Relaxed structures: MgZn3Te4

The amount of Sb in strained MgZn3Te4 was varied, by putting it in place of one Te atom (next to 1 Mg and 3 Zn) in cells of 32, 16 and 8 atoms. In each cell the atoms and the lattice normal to the strained plane relaxed.

MgZn3Te4 (Amm2), under -0.75% of biaxial strain in the (001) plane, relaxed in PBEsol (VASP):
{"group": "Amm2", "cell": {"a": 4.314, "b": 8.652, "c": 12.465}, "sites": [["Mg", "2a", 0, 0, 0.2498], ["Te", "2b", 0.5, 0, 0.3835], ["Te", "2b", 0.5, 0, 0.8748], ["Te", "4d", 0, 0.2427, 0.6211], ["Zn", "2a", 0, 0, 0.7498], ["Zn", "4e", 0.5, 0.2485, 0.9999]]}

MgZn3Te4 (Amm2), under -0.75% of biaxial strain in the (001) plane, relaxed in PBE (GPAW):
{"group": "Amm2", "cell": {"a": 4.314, "b": 8.652, "c": 12.835}, "sites": [["Mg", "2a", 0, 0, 0.2502], ["Te", "2b", 0.5, 0, 0.3828], ["Te", "2b", 0.5, 0, 0.8746], ["Te", "4d", 0, 0.244, 0.6215], ["Zn", "2a", 0, 0, 0.7495], ["Zn", "4e", 0.5, 0.2488, 0.9999]]}

Sb substituting for Te (next to 1 Mg and 3 Zn) in MgZn3Te4 (Amm2), under -0.75% of biaxial strain in the (001) plane, 6.25% Sb, relaxed in PBEsol (VASP):
32
Lattice="0 8.6518 -0.0037 -8.6275 4.3231 6.2472 8.6275 -4.3287 6.2509" pbc="T T T"
Te 0 2.225 1.516
Te 0 6.422 1.514
Zn 0 4.326 3.128
Mg 0 8.649 3.126
Te -6.466 4.313 4.697
Te -2.167 4.323 4.671
Te 2.167 4.323 4.671
Te 6.466 4.313 4.697
Te 2.176 -0.008 4.776
Te 6.465 -0.004 4.809
Te -6.465 8.648 4.805
Te -2.176 8.643 4.772
Zn -2.152 6.475 6.234
Zn 2.152 6.475 6.234
Zn 6.463 -2.184 6.259
Zn -2.109 2.171 6.253
Zn 2.109 2.171 6.253
Zn 6.466 2.169 6.265
Zn -6.463 6.468 6.256
Zn -6.466 10.821 6.261
Sb 0 2.085 7.719
Te 4.299 2.086 7.743
Te -4.299 10.738 7.74
Te 4.302 -2.103 7.768
Te -4.302 6.549 7.764
Te 0 6.57 7.764
Mg -4.296 4.306 9.349
Mg 4.296 4.306 9.349
Zn 4.307 0.007 9.366
Zn 0 0.09 9.396
Mg 0 4.306 9.394
Zn -4.307 8.659 9.362

Sb substituting for Te (next to 1 Mg and 3 Zn) in MgZn3Te4 (Amm2), under -0.75% of biaxial strain in the (001) plane, 12.5% Sb, relaxed in PBEsol (VASP):
16
Lattice="-8.6275 0 0 0 8.6518 -0.0252 4.3138 -4.307 -6.2203" pbc="T T T"
Zn -2.11 2.204 -6.211
Zn 2.11 2.204 -6.211
Te -4.314 2.093 -4.753
Te -4.314 -2.095 -4.721
Te 0 -2.075 -4.72
Sb 0 2.118 -4.726
Zn -4.314 0.014 -3.12
Zn 0 0.077 -3.142
Mg -4.314 4.319 -3.148
Mg 0 4.359 -3.115
Te -6.478 -0.015 -1.568
Te -2.15 -0.015 -1.568
Te -6.461 4.324 -1.453
Te -2.166 4.324 -1.453
Zn -6.469 2.136 -0.015
Zn -2.159 2.136 -0.015

Sb substituting for Te (next to 1 Mg and 3 Zn) in MgZn3Te4 (Amm2), under -0.75% of biaxial strain in the (001) plane, 25% Sb, relaxed in PBEsol (VASP):
8
Lattice="-4.3138 0 0 0 -4.3902 6.2829 0 4.2618 6.1978" pbc="T T T"
Mg 0 -0.004 3.126
Te -2.157 -0.076 4.816
Zn -2.157 2.149 6.245
Zn -2.157 -2.272 6.257
Sb 0 1.994 7.72
Te 0 -2.189 7.766
Zn 0 -0.035 9.338
Te -2.157 -0.145 10.895

Sb substituting for Te (next to 1 Mg and 3 Zn) in MgZn3Te4 (Amm2), under -0.75% of biaxial strain in the (001) plane, 25% Sb, relaxed in PBE (GPAW):
8
Lattice="-4.3138 0 0 0 -4.3596 6.5066 0 4.2921 6.4592" pbc="T T T"
Mg 0 -0.011 3.26
Te -2.157 -0.052 4.977
Zn -2.157 -2.238 6.491
Zn -2.157 2.153 6.482
Sb 0 2.049 8.018
Te 0 -2.151 8.067
Zn 0 0.034 9.72
Te -2.157 -0.087 11.331
